Relaxed structures: K3Ta2FeO9

One point defect at a time was put into K3Ta2FeO9: K vacancy (site 1 of 2); Ta vacancy; Fe-on-Ta antisite. The perfect cell has 30 atoms. Its lattice was held, and the atoms relaxed.

K3Ta2FeO9 (P-3m1), spin-polarized, relaxed in r2SCAN+rVV10:
{"group": "P-3m1", "cell": {"a": 5.497, "c": 6.734}, "sites": [["Fe", "1b", 0, 0, 0.5], ["K", "1a", 0, 0, 0], ["K", "2d", "1/3", "2/3", 0.6653], ["O", "3e", 0, 0.5, 0], ["O", "6i", 0.1605, 0.3209, 0.3412], ["Ta", "2d", "1/3", "2/3", 0.176]]}

A neutral K vacancy (site 1 of 2) in K3Ta2FeO9 (P-3m1), 30-atom cell, spin-polarized, relaxed in r2SCAN:
{"group": "P-3m1", "cell": {"a": 5.511, "c": 13.503}, "sites": [["Fe", "2c", 0, 0, 0.2457], ["K", "1b", 0, 0, 0.5], ["K", "2d", "1/3", "2/3", 0.1661], ["K", "2d", "1/3", "2/3", 0.6675], ["O", "3e", 0, 0.5, 0], ["O", "3f", 0, 0.5, 0.5], ["O", "6i", 0.1609, 0.3218, 0.8287], ["O", "6i", 0.161, 0.322, 0.329], ["Ta", "2d", "1/3", "2/3", 0.4112], ["Ta", "2d", "1/3", "2/3", 0.9169]]}

A neutral K vacancy (site 1 of 2) in K3Ta2FeO9 (P-3m1), 30-atom cell, spin-polarized, relaxed in PBEsol:
{"group": "P-3m1", "cell": {"a": 5.5, "c": 13.478}, "sites": [["Fe", "2c", 0, 0, 0.246], ["K", "1b", 0, 0, 0.5], ["K", "2d", "1/3", "2/3", 0.1657], ["K", "2d", "1/3", "2/3", 0.6674], ["O", "3e", 0, 0.5, 0], ["O", "3f", 0, 0.5, 0.5], ["O", "6i", 0.1608, 0.3216, 0.3289], ["O", "6i", 0.1609, 0.3218, 0.8286], ["Ta", "2d", "1/3", "2/3", 0.4109], ["Ta", "2d", "1/3", "2/3", 0.9162]]}

A neutral K vacancy (site 1 of 2) in K3Ta2FeO9 (P-3m1), 30-atom cell, spin-polarized, relaxed in r2SCAN+rVV10:
{"group": "P-3m1", "cell": {"a": 5.497, "c": 13.468}, "sites": [["Fe", "2c", 0, 0, 0.2459], ["K", "1b", 0, 0, 0.5], ["K", "2d", "1/3", "2/3", 0.166], ["K", "2d", "1/3", "2/3", 0.6673], ["O", "3e", 0, 0.5, 0], ["O", "3f", 0, 0.5, 0.5], ["O", "6i", 0.1608, 0.3216, 0.329], ["O", "6i", 0.1608, 0.3216, 0.8286], ["Ta", "2d", "1/3", "2/3", 0.4111], ["Ta", "2d", "1/3", "2/3", 0.9166]]}

A neutral Ta vacancy in K3Ta2FeO9 (P-3m1), 30-atom cell, spin-polarized, relaxed in r2SCAN:
29
Lattice="5.5113 0 0 -2.7557 4.773 0 0 0 13.5034" pbc="T T T"
K 0 0 0.01
Ta 2.756 1.591 1.229
O 1.346 0.777 2.209
O 4.165 0.777 2.209
O 2.756 3.219 2.209
K 0 3.182 2.359
Fe 0 0 3.309
O 0 1.395 4.325
O -1.548 4.076 4.325
O 1.548 4.076 4.325
K 2.756 1.591 4.486
K 0 0 6.658
O 2.756 0.289 6.74
O 1.628 2.242 6.74
O 3.883 2.242 6.74
Ta 2.756 1.591 8.271
K 0 3.182 8.935
O 1.3 0.75 9.132
O 4.212 0.75 9.132
O 2.756 3.272 9.132
Fe 0 0 10.268
O 0 1.523 11.207
O -1.437 4.011 11.207
O 1.437 4.011 11.207
K 2.756 1.591 11.353
Ta 0 3.182 12.404
O -1.375 2.388 13.458
O 1.375 2.388 13.458
O 0 4.77 13.458

A neutral Ta vacancy in K3Ta2FeO9 (P-3m1), 30-atom cell, spin-polarized, relaxed in r2SCAN+rVV10:
29
Lattice="5.4966 0 0 -2.7483 4.7602 0 0 0 13.4676" pbc="T T T"
K 0 0 0.012
Ta 2.748 1.587 1.231
O 1.34 0.774 2.211
O 4.157 0.774 2.211
O 2.748 3.213 2.211
K 0 3.173 2.354
Fe 0 0 3.312
O 0 1.397 4.328
O -1.538 4.062 4.328
O 1.538 4.062 4.328
K 2.748 1.587 4.469
K 0 0 6.645
O 2.748 0.281 6.711
O 1.618 2.24 6.711
O 3.879 2.24 6.711
Ta 2.748 1.587 8.237
K 0 3.173 8.908
O 1.295 0.748 9.101
O 4.201 0.748 9.101
O 2.748 3.265 9.101
Fe 0 0 10.236
O 0 1.52 11.174
O -1.432 4 11.174
O 1.432 4 11.174
K 2.748 1.587 11.319
Ta 0 3.173 12.369
O -1.373 2.381 13.424
O 1.373 2.381 13.424
O 0 4.759 13.424

A neutral Fe-on-Ta antisite in K3Ta2FeO9 (P-3m1), 30-atom cell, spin-polarized, relaxed in r2SCAN:
30
Lattice="5.5113 0 0 -2.7557 4.773 0 0 0 13.5034" pbc="T T T"
K 0 0 0.003
Ta 2.756 1.591 1.212
O 1.342 0.775 2.292
O 4.169 0.775 2.292
K 0 3.182 2.304
O 2.756 3.223 2.292
Fe 0 0 3.427
O 0 1.512 4.448
O -1.446 4.017 4.448
O 1.446 4.017 4.448
K 2.756 1.591 4.517
Fe 0 3.182 5.626
K 0 0 6.725
O 2.756 0.004 6.762
O 1.381 2.384 6.762
O 4.13 2.384 6.762
Ta 2.756 1.591 7.836
K 0 3.182 8.987
O 1.318 0.761 9.063
O 4.193 0.761 9.063
O 2.756 3.251 9.063
Fe 0 0 10.104
O 0 1.535 11.195
K 2.756 1.591 11.229
O -1.427 4.006 11.195
O 1.427 4.006 11.195
Ta 0 3.182 12.331
O -1.376 2.388 13.491
O 1.376 2.388 13.491
O 0 4.771 13.491

A neutral Fe-on-Ta antisite in K3Ta2FeO9 (P-3m1), 30-atom cell, spin-polarized, relaxed in PBEsol (doubtful):
30
Lattice="5.5003 0 0 -2.7502 4.7634 0 0 0 13.4777" pbc="T T T"
K 0 0 0.008
O 2.75 0 0.016
O -1.375 2.382 0.016
O 1.375 2.382 0.016
Ta 2.75 1.588 1.196
O 1.325 0.765 2.347
O 4.176 0.765 2.347
K 0 3.176 2.335
O 2.75 3.234 2.347
Fe 0 0 3.419
O 0 1.591 4.517
K 2.75 1.588 4.516
O -1.372 3.968 4.517
O 1.372 3.968 4.517
Fe 0 3.176 5.604
K 0 0 6.694
O -1.334 2.405 6.683
O 1.334 2.405 6.683
O 0 4.716 6.683
Ta 2.75 1.588 7.839
K 0 3.176 8.945
O 1.335 0.771 8.986
O 4.165 0.771 8.986
O 2.75 3.222 8.986
Fe 0 0 10.065
O 0 1.533 11.161
K 2.75 1.588 11.187
O -1.422 3.997 11.161
O 1.422 3.997 11.161
Ta 0 3.176 12.274

A neutral Fe-on-Ta antisite in K3Ta2FeO9 (P-3m1), 30-atom cell, spin-polarized, relaxed in r2SCAN+rVV10:
30
Lattice="5.4966 0 0 -2.7483 4.7602 0 0 0 13.4676" pbc="T T T"
K 0 0 0.003
Ta 2.748 1.587 1.207
O 1.337 0.772 2.29
O 4.159 0.772 2.29
K 0 3.173 2.295
O 2.748 3.216 2.29
Fe 0 0 3.416
O 0 1.513 4.441
O -1.438 4.003 4.441
O 1.438 4.003 4.441
K 2.748 1.587 4.507
Fe 0 3.173 5.605
K 0 0 6.708
O 2.748 0.002 6.741
O 1.376 2.379 6.741
O 4.121 2.379 6.741
Ta 2.748 1.587 7.819
O 1.315 0.759 9.038
O 4.182 0.759 9.038
K 0 3.173 8.96
O 2.748 3.242 9.038
Fe 0 0 10.078
O 0 1.529 11.163
K 2.748 1.587 11.2
O -1.424 3.996 11.163
O 1.424 3.996 11.163
Ta 0 3.173 12.294
O -1.373 2.381 13.456
O 1.373 2.381 13.456
O 0 4.758 13.456
